Crystal record: Ag2MgGeTeS3 (Cc)

Ag2MgGeTeS3 was built from Ag2ZnGeS4 (I-4) by replacing Zn by Mg, then rearranging the Mg and Ag atoms into a pattern of space group Ama2, then replacing 25% of the S by Te in an ordered pattern.

How was it computed?
Structure relaxed by PBEsol in the program VASP. Also run on that structure: LDA (GPAW). Relaxed separately: the machine-learned potential PET-MAD-S 1.6+D3(BJ).

Computing times, on virtual CPUs of a shared server
Method | k-points | One run
PBEsol (VASP) | 4×4×3 | not given
LDA (GPAW) | 4×4×3 | 1.9 min on 6 CPUs
PET-MAD-S 1.6+D3(BJ) | n/a | under 1 s on 1 CPU
One run is the wall time to compute the 16-atom cell from scratch, at fixed geometry with those k-points, plus any analysis of its bands, orbitals and charges, which differs between methods.

Spin-orbit coupling is left out of the properties listed below, though the crystal holds Te. The formation energy's elemental references include the S8 molecule.

Where are the atoms?
The crystal is monoclinic, Cc (No. 9), with a = 11.097 Å, b = 8.145 Å, c = 8.293 Å, β = 90.9°. Its sites are S 4a (0.1256, 0.026, 0.474), 4a (0.1290, 0.528, 0.001), 4a (0.3520, 0.239, 0.745); Te 4a (0.3881, 0.271, 0.269); Mg 4a (0.0087, 0.474, 0.246); Ag 4a (0.0170, 0.065, 0.211), 4a (0.2317, 0.244, 0.014); Ge 4a (0.2478, 0.238, 0.511).

What is known of its stability?
At 0 K, PET-MAD-S 1.6+D3(BJ) finds no imaginary vibration in a supercell of 64 atoms. Its PBEsol energy of mixing from Ag2MgGeS4 and Ag2MgGeTe4 in the Ama2 structure is +14 meV/atom.

What does the calculation predict?
Property | PBEsol | PET-MAD-S 1.6+D3(BJ) | LDA
Band gap (eV) | 0.70 | n/a | 0.61
Formation energy (eV/atom) | −0.438 | −0.580 | n/a
Volume per atom (Å³) | 23.42 | 23.70 | n/a
Bulk modulus (GPa) | n/a | 48 | n/a

In PBEsol the gap is direct in this ordered cell; the valence edge is mainly S p and Ag d.